Relaxed structures: YbTaO4

Films of YbTaO4 with (010) faces were cut to different thicknesses. Each has the bulk's composition, and bare surfaces. The in-plane lattice was held at the bulk's, and all atoms relaxed.

YbTaO4 (P2/c), relaxed in r2SCAN (VASP):
{"group": "P2/c", "cell": {"a": 5.05, "b": 5.407, "c": 5.228, "beta": 96.0}, "sites": [["O", "4g", 0.247, 0.0808, 0.0928], ["O", "4g", 0.2654, 0.4339, 0.498], ["Ta", "2f", 0.5, 0.3016, 0.25], ["Yb", "2e", 0, 0.2316, 0.75]]}

YbTaO4 (P2/c), relaxed in PBEsol (VASP):
{"group": "P2/c", "cell": {"a": 5.043, "b": 5.345, "c": 5.218, "beta": 96.34}, "sites": [["O", "4g", 0.247, 0.075, 0.0928], ["O", "4g", 0.2628, 0.4395, 0.4914], ["Ta", "2f", 0.5, 0.3004, 0.25], ["Yb", "2e", 0, 0.2343, 0.75]]}

The (010) surface of YbTaO4 (P2/c), 5.3 Å film, relaxed in r2SCAN (VASP):
12
Lattice="5.2287 0.0154 0 -0.5434 5.0212 0 0 0 17.5432" pbc="T T F"
O 0.007 1.416 6.518
O 2.064 3.612 6.518
Yb 3.922 0.012 7.493
Ta 1.035 2.514 7.573
O 2.376 1.285 8.312
O -0.305 3.744 8.312
O 4.99 1.293 9.231
O 2.31 3.752 9.231
Yb 1.307 0.004 10.05
Ta 3.65 2.522 9.97
O 2.622 1.424 11.026
O 4.678 3.62 11.026

The (010) surface of YbTaO4 (P2/c), 5.3 Å film, relaxed in PBEsol (VASP):
12
Lattice="5.2178 0.0001 0 -0.5569 5.0115 0 0 0 17.5432" pbc="T T F"
O 0.006 1.409 6.524
O 2.046 3.603 6.524
Yb 3.913 0 7.504
Ta 1.026 2.506 7.591
O 2.375 1.276 8.32
O -0.323 3.736 8.32
O 4.984 1.276 9.224
O 2.286 3.736 9.224
Yb 1.304 0 10.039
Ta 3.635 2.506 9.952
O 2.615 1.409 11.019
O 4.655 3.603 11.019

The (010) surface of YbTaO4 (P2/c), 10.7 Å film, relaxed in r2SCAN (VASP):
24
Lattice="5.2287 0.0154 0 -0.5434 5.0212 0 0 0 22.8875" pbc="T T F"
O 0.042 1.397 6.469
O 2.029 3.632 6.469
Yb 3.922 0.012 7.421
Ta 1.035 2.514 7.55
O 2.441 1.315 8.291
O -0.37 3.714 8.291
O 5.074 1.35 9.133
O 2.226 3.694 9.133
Ta 3.65 2.522 9.805
Yb 1.307 0.004 10.177
O 2.94 1.252 10.974
O 4.36 3.792 10.974
O 0.326 1.245 11.913
O 1.745 3.784 11.913
Yb 3.922 0.012 12.71
Ta 1.035 2.514 13.082
O 2.459 1.342 13.755
O -0.388 3.687 13.755
O 5.055 1.323 14.596
O 2.245 3.721 14.596
Ta 3.65 2.522 15.337
Yb 1.307 0.004 15.467
O 2.656 1.405 16.418
O 4.644 3.639 16.418

The (010) surface of YbTaO4 (P2/c), 10.7 Å film, relaxed in PBEsol (VASP):
24
Lattice="5.2178 0.0001 0 -0.5569 5.0115 0 0 0 22.8875" pbc="T T F"
O 0.033 1.392 6.493
O 2.019 3.62 6.493
Yb 3.913 0 7.461
Ta 1.026 2.506 7.581
O 2.426 1.302 8.326
O -0.374 3.71 8.326
O 5.053 1.326 9.141
O 2.216 3.686 9.141
Ta 3.635 2.506 9.814
Yb 1.304 0 10.183
O 2.934 1.237 10.993
O 4.335 3.775 10.993
O 0.326 1.237 11.895
O 1.726 3.775 11.895
Yb 3.913 0 12.705
Ta 1.026 2.506 13.073
O 2.444 1.326 13.746
O -0.392 3.686 13.746
O 5.035 1.302 14.562
O 2.235 3.71 14.562
Ta 3.635 2.506 15.306
Yb 1.304 0 15.426
O 2.642 1.392 16.394
O 4.628 3.62 16.394

The (010) surface of YbTaO4 (P2/c), 16.0 Å film, relaxed in r2SCAN (VASP):
36
Lattice="5.2287 0.0154 0 -0.5434 5.0212 0 0 0 28.2317" pbc="T T F"
O 0.042 1.398 6.426
O 2.029 3.631 6.426
Yb 3.922 0.012 7.379
Ta 1.035 2.514 7.507
O 2.44 1.316 8.251
O -0.369 3.713 8.251
O 5.071 1.348 9.086
O 2.229 3.696 9.086
Ta 3.65 2.522 9.758
Yb 1.307 0.004 10.138
O 2.948 1.255 10.936
O 4.352 3.789 10.936
O 0.348 1.235 11.86
O 1.723 3.794 11.86
Yb 3.922 0.012 12.65
Ta 1.035 2.514 13.044
O 2.484 1.35 13.735
O 4.815 3.694 13.735
O -0.13 1.342 14.496
O 2.201 3.686 14.496
Ta 3.65 2.522 15.188
Yb 1.307 0.004 15.582
O 2.963 1.243 16.372
O 4.337 3.802 16.372
O 0.333 1.247 17.296
O 1.738 3.782 17.296
Yb 3.922 0.012 18.094
Ta 1.035 2.514 18.473
O 2.456 1.34 19.145
O -0.385 3.689 19.145
O 5.054 1.323 19.981
O 2.246 3.721 19.981
Ta 3.65 2.522 20.725
Yb 1.307 0.004 20.853
O 2.656 1.405 21.806
O 4.643 3.639 21.806

The (010) surface of YbTaO4 (P2/c), 16.0 Å film, relaxed in PBEsol (VASP):
36
Lattice="5.2178 0.0001 0 -0.5569 5.0115 0 0 0 28.2317" pbc="T T F"
O 0.033 1.394 6.479
O 2.019 3.618 6.479
Yb 3.913 0 7.449
Ta 1.026 2.506 7.568
O 2.422 1.3 8.317
O -0.37 3.712 8.317
O 5.046 1.324 9.122
O 2.224 3.688 9.122
Ta 3.635 2.506 9.801
Yb 1.304 0 10.169
O 2.939 1.242 10.989
O 4.331 3.77 10.989
O 0.345 1.227 11.859
O 1.707 3.784 11.859
Yb 3.913 0 12.679
Ta 1.026 2.506 13.05
O 2.448 1.327 13.764
O -0.396 3.685 13.764
O 5.057 1.327 14.468
O 2.213 3.685 14.468
Ta 3.635 2.506 15.181
Yb 1.304 0 15.553
O 2.954 1.228 16.372
O 4.316 3.784 16.372
O 0.33 1.242 17.242
O 1.722 3.769 17.242
Yb 3.913 0 18.063
Ta 1.026 2.506 18.431
O 2.437 1.324 19.11
O -0.385 3.688 19.11
O 5.031 1.3 19.914
O 2.239 3.712 19.914
Ta 3.635 2.506 20.664
Yb 1.304 0 20.782
O 2.642 1.394 21.753
O 4.628 3.618 21.753
